Relaxed structures: Cr2Al

In Cr2Al, one Cr atom in 18 was replaced by Be, Ca or Y. All runs used one cell of 27 atoms, in which the atoms and the lattice relaxed.

Be substituting for Cr in Cr2Al (I4/mmm), 1 in 18, relaxed in r2SCAN:
{"group": "I4mm", "cell": {"a": 8.746, "c": 8.657}, "sites": [["Al", "2a", 0, 0, 0.3357], ["Al", "8c", 0.1655, 0.1655, 0.8338], ["Al", "8d", 0, 0.3337, 0.3326], ["Be", "2a", 0, 0, 0.6631], ["Cr", "2a", 0, 0, 0.0193], ["Cr", "8c", 0.1688, 0.1688, 0.1483], ["Cr", "8c", 0.1689, 0.1689, 0.5181], ["Cr", "8d", 0, 0.3294, 0.6472], ["Cr", "8d", 0, 0.333, 0.0155]]}

Be substituting for Cr in Cr2Al (I4/mmm), 1 in 18, relaxed in PBEsol:
{"group": "I4mm", "cell": {"a": 8.727, "c": 8.595}, "sites": [["Al", "2a", 0, 0, 0.3358], ["Al", "8c", 0.1653, 0.1653, 0.8338], ["Al", "8d", 0, 0.3338, 0.3325], ["Be", "2a", 0, 0, 0.6613], ["Cr", "2a", 0, 0, 0.0202], ["Cr", "8c", 0.1689, 0.1689, 0.1487], ["Cr", "8c", 0.169, 0.169, 0.5179], ["Cr", "8d", 0, 0.3297, 0.6473], ["Cr", "8d", 0, 0.3331, 0.0155]]}

Be substituting for Cr in Cr2Al (I4/mmm), 1 in 18, relaxed in r2SCAN+rVV10:
{"group": "I4mm", "cell": {"a": 8.731, "c": 8.635}, "sites": [["Al", "2a", 0, 0, 0.3357], ["Al", "8c", 0.1655, 0.1655, 0.8338], ["Al", "8d", 0, 0.3338, 0.3326], ["Be", "2a", 0, 0, 0.6632], ["Cr", "2a", 0, 0, 0.0193], ["Cr", "8c", 0.1688, 0.1688, 0.1485], ["Cr", "8c", 0.1689, 0.1689, 0.5179], ["Cr", "8d", 0, 0.3295, 0.6473], ["Cr", "8d", 0, 0.333, 0.0154]]}

Be substituting for Cr in Cr2Al (I4/mmm), 1 in 18, relaxed in HSE06:
{"group": "I4mm", "cell": {"a": 8.668, "c": 8.71}, "sites": [["Al", "2a", 0, 0, 0.3353], ["Al", "8c", 0.1662, 0.1662, 0.8343], ["Al", "8d", 0, 0.3335, 0.3327], ["Be", "2a", 0, 0, 0.6648], ["Cr", "2a", 0, 0, 0.0159], ["Cr", "8c", 0.1691, 0.1691, 0.1463], ["Cr", "8c", 0.1693, 0.1693, 0.5203], ["Cr", "8d", 0, 0.3286, 0.6458], ["Cr", "8d", 0, 0.3325, 0.0165]]}

Be substituting for Cr in Cr2Al (I4/mmm), 1 in 18, relaxed in HSEsol:
{"group": "I4mm", "cell": {"a": 8.608, "c": 8.645}, "sites": [["Al", "2a", 0, 0, 0.3355], ["Al", "8c", 0.1662, 0.1662, 0.8344], ["Al", "8d", 0, 0.3335, 0.3327], ["Be", "2a", 0, 0, 0.6645], ["Cr", "2a", 0, 0, 0.0164], ["Cr", "8c", 0.1691, 0.1691, 0.1463], ["Cr", "8c", 0.1694, 0.1694, 0.5202], ["Cr", "8d", 0, 0.3287, 0.6458], ["Cr", "8d", 0, 0.3327, 0.0165]]}

Ca substituting for Cr in Cr2Al (I4/mmm), 1 in 18, relaxed in r2SCAN:
{"group": "I4mm", "cell": {"a": 8.952, "c": 8.705}, "sites": [["Al", "2a", 0, 0, 0.3325], ["Al", "8c", 0.1769, 0.1769, 0.8375], ["Al", "8d", 0, 0.3306, 0.3325], ["Ca", "2a", 0, 0, 0.6651], ["Cr", "2a", 0, 0, 0.024], ["Cr", "8c", 0.1664, 0.1664, 0.1458], ["Cr", "8c", 0.1771, 0.1771, 0.5199], ["Cr", "8d", 0, 0.334, 0.014], ["Cr", "8d", 0, 0.3367, 0.6449]]}

Ca substituting for Cr in Cr2Al (I4/mmm), 1 in 18, relaxed in PBEsol:
{"group": "I4mm", "cell": {"a": 8.926, "c": 8.64}, "sites": [["Al", "2a", 0, 0, 0.3315], ["Al", "8c", 0.175, 0.175, 0.8372], ["Al", "8d", 0, 0.3309, 0.3328], ["Ca", "2a", 0, 0, 0.6611], ["Cr", "2a", 0, 0, 0.024], ["Cr", "8c", 0.1666, 0.1666, 0.1463], ["Cr", "8c", 0.1775, 0.1775, 0.5196], ["Cr", "8d", 0, 0.3344, 0.0147], ["Cr", "8d", 0, 0.3369, 0.6453]]}

Ca substituting for Cr in Cr2Al (I4/mmm), 1 in 18, relaxed in r2SCAN+rVV10:
{"group": "I4mm", "cell": {"a": 8.934, "c": 8.681}, "sites": [["Al", "2a", 0, 0, 0.3324], ["Al", "8c", 0.1766, 0.1766, 0.8374], ["Al", "8d", 0, 0.3307, 0.3326], ["Ca", "2a", 0, 0, 0.6648], ["Cr", "2a", 0, 0, 0.0235], ["Cr", "8c", 0.1664, 0.1664, 0.146], ["Cr", "8c", 0.1769, 0.1769, 0.5197], ["Cr", "8d", 0, 0.3339, 0.014], ["Cr", "8d", 0, 0.3367, 0.6451]]}

Ca substituting for Cr in Cr2Al (I4/mmm), 1 in 18, relaxed in HSE06:
{"group": "I4mm", "cell": {"a": 8.883, "c": 8.751}, "sites": [["Al", "2a", 0, 0, 0.3347], ["Al", "8c", 0.1783, 0.1783, 0.8385], ["Al", "8d", 0, 0.3307, 0.3318], ["Ca", "2a", 0, 0, 0.6702], ["Cr", "2a", 0, 0, 0.027], ["Cr", "8c", 0.166, 0.166, 0.1449], ["Cr", "8c", 0.1773, 0.1773, 0.5214], ["Cr", "8d", 0, 0.3341, 0.0139], ["Cr", "8d", 0, 0.336, 0.6414]]}

Ca substituting for Cr in Cr2Al (I4/mmm), 1 in 18, relaxed in HSEsol:
{"group": "I4mm", "cell": {"a": 8.815, "c": 8.683}, "sites": [["Al", "2a", 0, 0, 0.3341], ["Al", "8c", 0.1772, 0.1772, 0.8384], ["Al", "8d", 0, 0.3307, 0.3319], ["Ca", "2a", 0, 0, 0.6672], ["Cr", "2a", 0, 0, 0.027], ["Cr", "8c", 0.1662, 0.1662, 0.1449], ["Cr", "8c", 0.1774, 0.1774, 0.5217], ["Cr", "8d", 0, 0.3343, 0.0142], ["Cr", "8d", 0, 0.3362, 0.6418]]}

Y substituting for Cr in Cr2Al (I4/mmm), 1 in 18, relaxed in r2SCAN:
{"group": "I4mm", "cell": {"a": 8.977, "c": 8.705}, "sites": [["Al", "2a", 0, 0, 0.3305], ["Al", "8c", 0.1788, 0.1788, 0.8382], ["Al", "8d", 0, 0.3302, 0.3326], ["Cr", "2a", 0, 0, 0.0186], ["Cr", "8c", 0.166, 0.166, 0.1459], ["Cr", "8c", 0.1766, 0.1766, 0.5198], ["Cr", "8d", 0, 0.3347, 0.0145], ["Cr", "8d", 0, 0.3379, 0.6451], ["Y", "2a", 0, 0, 0.6666]]}

Y substituting for Cr in Cr2Al (I4/mmm), 1 in 18, relaxed in PBEsol:
{"group": "I4mm", "cell": {"a": 8.95, "c": 8.638}, "sites": [["Al", "2a", 0, 0, 0.3291], ["Al", "8c", 0.1771, 0.1771, 0.8378], ["Al", "8d", 0, 0.3304, 0.3329], ["Cr", "2a", 0, 0, 0.0179], ["Cr", "8c", 0.1663, 0.1663, 0.1463], ["Cr", "8c", 0.1769, 0.1769, 0.5196], ["Cr", "8d", 0, 0.335, 0.0152], ["Cr", "8d", 0, 0.3383, 0.6458], ["Y", "2a", 0, 0, 0.6624]]}

Y substituting for Cr in Cr2Al (I4/mmm), 1 in 18, relaxed in r2SCAN+rVV10:
{"group": "I4mm", "cell": {"a": 8.959, "c": 8.68}, "sites": [["Al", "2a", 0, 0, 0.3306], ["Al", "8c", 0.1788, 0.1788, 0.8381], ["Al", "8d", 0, 0.3302, 0.3326], ["Cr", "2a", 0, 0, 0.0181], ["Cr", "8c", 0.166, 0.166, 0.1461], ["Cr", "8c", 0.1763, 0.1763, 0.5196], ["Cr", "8d", 0, 0.3345, 0.0144], ["Cr", "8d", 0, 0.3379, 0.6453], ["Y", "2a", 0, 0, 0.6667]]}

Y substituting for Cr in Cr2Al (I4/mmm), 1 in 18, relaxed in HSE06:
{"group": "I4mm", "cell": {"a": 8.903, "c": 8.758}, "sites": [["Al", "2a", 0, 0, 0.3334], ["Al", "8c", 0.1801, 0.1801, 0.8394], ["Al", "8d", 0, 0.3305, 0.3316], ["Cr", "2a", 0, 0, 0.0229], ["Cr", "8c", 0.1658, 0.1658, 0.1457], ["Cr", "8c", 0.1767, 0.1767, 0.5212], ["Cr", "8d", 0, 0.3346, 0.0143], ["Cr", "8d", 0, 0.3367, 0.641], ["Y", "2a", 0, 0, 0.6711]]}

Y substituting for Cr in Cr2Al (I4/mmm), 1 in 18, relaxed in HSEsol:
{"group": "I4mm", "cell": {"a": 8.836, "c": 8.692}, "sites": [["Al", "2a", 0, 0, 0.3324], ["Al", "8c", 0.1791, 0.1791, 0.8393], ["Al", "8d", 0, 0.3306, 0.3318], ["Cr", "2a", 0, 0, 0.022], ["Cr", "8c", 0.1661, 0.1661, 0.1456], ["Cr", "8c", 0.177, 0.177, 0.5215], ["Cr", "8d", 0, 0.3348, 0.0146], ["Cr", "8d", 0, 0.337, 0.6415], ["Y", "2a", 0, 0, 0.6683]]}
